Relaxed structures: SrPb2F6

One point defect at a time was put into SrPb2F6: F vacancy (10-fold site); Sr interstitial. The perfect cell has 36 atoms. Its lattice was held, and the atoms relaxed.

A neutral F vacancy (10-fold site) in SrPb2F6 (Immm), 36-atom cell, spin-polarized, relaxed in HSE06:
{"group": "Fmm2", "cell": {"a": 8.353, "b": 25.044, "c": 11.815}, "sites": [["F", "4a", 0, 0, 0.1224], ["F", "4a", 0, 0, 0.3638], ["F", "4a", 0, 0, 0.8492], ["F", "8b", 0.25, 0.25, 0.1241], ["F", "8b", 0.25, 0.25, 0.3787], ["F", "8c", 0, 0.1664, 0.1201], ["F", "8c", 0, 0.1672, 0.6234], ["F", "8c", 0, 0.1675, 0.8777], ["F", "8c", 0, 0.1713, 0.3683], ["F", "16e", 0.2479, 0.0802, 0.6302], ["F", "16e", 0.2495, 0.0812, 0.3778], ["Pb", "8c", 0, 0.0784, 0.5069], ["Pb", "8c", 0, 0.0838, 0.9974], ["Pb", "16e", 0.2484, 0.1673, 0.2514], ["Sr", "8c", 0, 0.249, 0.5006], ["Sr", "8d", 0.2406, 0, 0.2522]]}

A neutral F vacancy (10-fold site) in SrPb2F6 (Immm), 36-atom cell, spin-polarized, relaxed in PBEsol:
{"group": "Fmm2", "cell": {"a": 8.279, "b": 24.812, "c": 11.71}, "sites": [["F", "4a", 0, 0, 0.1234], ["F", "4a", 0, 0, 0.3649], ["F", "4a", 0, 0, 0.8528], ["F", "8b", 0.25, 0.25, 0.1235], ["F", "8b", 0.25, 0.25, 0.379], ["F", "8c", 0, 0.1667, 0.1206], ["F", "8c", 0, 0.1668, 0.6231], ["F", "8c", 0, 0.1678, 0.8773], ["F", "8c", 0, 0.1701, 0.3711], ["F", "16e", 0.249, 0.0813, 0.3767], ["F", "16e", 0.2497, 0.0805, 0.6296], ["Pb", "8c", 0, 0.0797, 0.5053], ["Pb", "8c", 0, 0.0833, 0.9978], ["Pb", "16e", 0.2487, 0.1671, 0.2512], ["Sr", "8c", 0, 0.2492, 0.5006], ["Sr", "8d", 0.2414, 0, 0.252]]}

A neutral F vacancy (10-fold site) in SrPb2F6 (Immm), 36-atom cell, spin-polarized, relaxed in r2SCAN:
{"group": "Fmm2", "cell": {"a": 8.313, "b": 24.926, "c": 11.762}, "sites": [["F", "4a", 0, 0, 0.1226], ["F", "4a", 0, 0, 0.3638], ["F", "4a", 0, 0, 0.8521], ["F", "8b", 0.25, 0.25, 0.1242], ["F", "8b", 0.25, 0.25, 0.379], ["F", "8c", 0, 0.1666, 0.6235], ["F", "8c", 0, 0.1667, 0.1206], ["F", "8c", 0, 0.1678, 0.8775], ["F", "8c", 0, 0.1702, 0.3705], ["F", "16e", 0.2485, 0.0811, 0.3769], ["F", "16e", 0.2491, 0.0809, 0.1294], ["Pb", "8c", 0, 0.0789, 0.5059], ["Pb", "8c", 0, 0.0836, 0.9976], ["Pb", "16e", 0.2484, 0.1671, 0.2514], ["Sr", "8c", 0, 0.249, 0.5009], ["Sr", "8d", 0.2414, 0, 0.2513]]}

A neutral Sr interstitial in SrPb2F6 (Immm), 36-atom cell, relaxed in HSE06:
37
Lattice="4.1767 5.9074 0 -4.1767 5.9074 0 4.1767 0 12.5221" pbc="T T T"
F 2.087 7.061 0.031
F 2.087 4.407 0.128
F -2.09 4.549 0.085
F -2.09 7.283 0.154
Sr -0.051 5.852 0.274
Sr 4.224 5.852 0.274
F -0.017 1.398 2.215
Pb 2.087 2.911 2.162
F -0.019 4.341 2.172
F 0.013 7.306 2.215
Pb 2.087 8.8 2.16
F 0.015 10.248 2.172
F 2.087 4.287 4.145
F 2.087 7.393 4.144
F 2.087 1.362 4.215
F 2.087 10.222 4.228
Pb 0.039 5.862 4.297
Pb 4.134 5.862 4.297
Sr 2.087 2.882 6.165
F -0.057 7.427 6.171
F 4.23 7.427 6.171
F -0.041 4.222 6.345
F 4.214 4.222 6.345
Sr 2.087 8.78 6.28
F 2.087 5.788 6.435
Pb 0.427 5.75 8.111
Pb 3.746 5.75 8.111
F 2.087 1.978 8.422
F 2.087 7.557 8.409
F 2.087 10.384 8.466
Pb 2.087 3.664 10.221
Sr 6.263 6.242 10.179
F 4.263 1.329 10.634
F 4.377 4.55 10.633
F 4.087 7.237 10.634
Pb 2.087 8.626 10.607
F 3.973 10.457 10.633

A neutral Sr interstitial in SrPb2F6 (Immm), 36-atom cell, relaxed in PBEsol:
37
Lattice="4.1393 5.8549 0 -4.1393 5.8549 0 4.1393 0 12.406" pbc="T T T"
F 2.068 7.039 0.046
F 2.068 4.408 0.085
F -2.071 4.493 0.079
F -2.071 7.212 0.148
Sr -0.052 5.809 0.271
Sr 4.188 5.808 0.271
Pb 2.068 2.884 2.143
Pb 2.068 8.721 2.122
F -0.008 1.401 2.193
F -0.016 4.314 2.156
F 0.005 7.256 2.193
F 0.013 10.169 2.156
F 2.068 4.262 4.104
F 2.068 7.332 4.108
F 2.068 1.381 4.173
F 2.068 10.15 4.194
Pb 0.035 5.803 4.27
Pb 4.1 5.803 4.27
Sr 2.068 2.877 6.122
F -0.067 7.357 6.151
F 4.203 7.357 6.151
Sr 2.068 8.676 6.215
F -0.056 4.18 6.268
F 4.192 4.18 6.268
F 2.068 5.736 6.342
Pb 0.413 5.688 8.052
Pb 3.723 5.688 8.052
F 2.068 1.925 8.342
F 2.068 7.479 8.337
F 2.068 10.256 8.392
Pb 2.068 3.594 10.132
Sr 6.207 6.165 10.093
F 4.214 1.32 10.527
F 4.326 4.5 10.527
F 4.061 7.175 10.527
Pb 2.068 8.563 10.499
F 3.949 10.355 10.527

A neutral Sr interstitial in SrPb2F6 (Immm), 36-atom cell, relaxed in r2SCAN:
37
Lattice="4.1566 5.881 0 -4.1566 5.881 0 4.1566 0 12.4629" pbc="T T T"
F 2.076 7.073 0.049
F 2.076 4.435 0.088
F -2.08 4.52 0.078
F -2.08 7.25 0.149
Sr -0.052 5.835 0.274
Sr 4.205 5.835 0.274
Pb 2.077 8.763 2.137
F -0.009 1.41 2.209
Pb 2.077 2.902 2.155
F -0.015 4.333 2.17
F 0.005 7.291 2.209
F 0.011 10.214 2.17
F 2.077 4.282 4.122
F 2.077 7.366 4.123
F 2.076 1.387 4.189
F 2.077 10.194 4.21
Pb 0.038 5.834 4.284
Pb 4.115 5.834 4.284
Sr 2.076 2.888 6.15
F -0.061 7.393 6.171
F 4.214 7.393 6.171
Sr 2.076 8.725 6.248
F -0.05 4.207 6.296
F 4.203 4.207 6.296
F 2.076 5.769 6.378
Pb 0.413 5.717 8.079
Pb 3.74 5.717 8.079
F 2.076 1.924 8.38
F 2.076 7.506 8.375
F 2.076 10.287 8.422
Sr 6.233 6.177 10.148
Pb 2.077 3.61 10.178
Pb 2.077 8.587 10.545
F 4.242 1.316 10.575
F 4.343 4.515 10.582
F 4.068 7.197 10.575
F 3.966 10.396 10.582
